Relaxed structures: LaYNb2O8

One point defect at a time was put into LaYNb2O8: O vacancy (site 2 of 4); O interstitial; Li interstitial. The perfect cell has 24 atoms. Its lattice was held, and the atoms relaxed.

A neutral O vacancy (site 2 of 4) in LaYNb2O8 (C2), 24-atom cell, relaxed in PBEsol (VASP):
23
Lattice="0.2358 -5.5739 3.8756 0.2358 5.5739 3.8756 -7.1119 0 0.0106" pbc="T T T"
O 0.09 -0.378 1.821
Nb -1.701 1.114 1.91
La -5.248 1.462 1.968
O -3.445 -0.361 2.082
O -6.57 -3.251 2.362
O -3.034 2.32 2.38
O -1.841 -2.175 3.543
O -5.489 3.313 3.607
O -4.974 -5.255 3.685
Y -6.817 -1.485 3.906
Nb -3.318 -1.128 3.854
Y -3.322 4.118 3.859
Nb 0.19 4.458 3.887
O -1.653 -5.293 4.03
O -5.187 0.312 4.087
O -4.744 -2.293 4.22
O -1.185 3.247 4.166
O -0.084 -3.254 5.426
O -3.63 2.355 5.453
O -3.076 -0.369 5.62
Nb -4.979 1.123 5.83
La -1.43 1.466 5.8
O 0.291 -0.369 5.963

A neutral O interstitial in LaYNb2O8 (C2), 24-atom cell, relaxed in PBEsol (VASP):
25
Lattice="0.2358 -5.5739 3.8756 0.2358 5.5739 3.8756 -7.1119 0 0.0106" pbc="T T T"
O 0.044 -0.309 1.801
La -5.282 1.408 1.886
Nb -1.725 1.148 1.972
O -3.503 -0.352 2.087
O -3.097 2.34 2.389
O -6.602 -3.239 2.524
O -5.522 3.576 2.905
O -1.944 -2.238 3.62
O -5.043 -5.232 3.679
O -1.49 0.379 3.703
Y 0.183 -1.406 3.917
Nb -3.365 -1.088 3.894
Y -3.406 4.149 3.854
Nb 0.062 4.585 3.86
O -1.649 -5.266 4.06
O -5.226 0.376 4.079
O -1.22 3.308 4.093
O -4.773 -2.237 4.193
O -5.56 3.266 4.348
O -0.157 -3.222 5.402
O -3.61 2.36 5.51
O -3.174 -0.326 5.658
Nb -5.01 1.189 5.82
La -1.445 1.525 5.826
O 0.182 -0.264 5.922

A neutral Li interstitial in LaYNb2O8 (C2), 24-atom cell, spin-polarized, relaxed in PBEsol (VASP):
25
Lattice="0.2358 -5.5739 3.8756 0.2358 5.5739 3.8756 -7.1119 0 0.0106" pbc="T T T"
O -1.887 0.218 0.19
O -6.943 -0.337 1.821
La -5.095 1.454 1.824
Nb -1.611 1.073 1.93
O -3.434 -0.369 2.109
O -6.616 -3.259 2.338
O -2.957 2.329 2.368
O -5.534 3.229 3.525
O -1.9 -2.264 3.635
O -1.351 0.393 3.742
Y 0.236 -1.447 3.876
Nb -3.32 -1.103 3.881
Li 0.236 1.907 3.876
Y -3.32 4.012 3.881
Nb 0.236 4.544 3.876
O -5.289 0.393 4.02
O -4.74 -2.264 4.126
O -1.106 3.229 4.236
O -0.024 -3.259 5.424
O -3.684 2.329 5.394
O -3.206 -0.369 5.653
Nb -5.029 1.073 5.832
O 0.302 -0.337 5.94
La -1.545 1.454 5.938
O -4.753 0.218 7.571
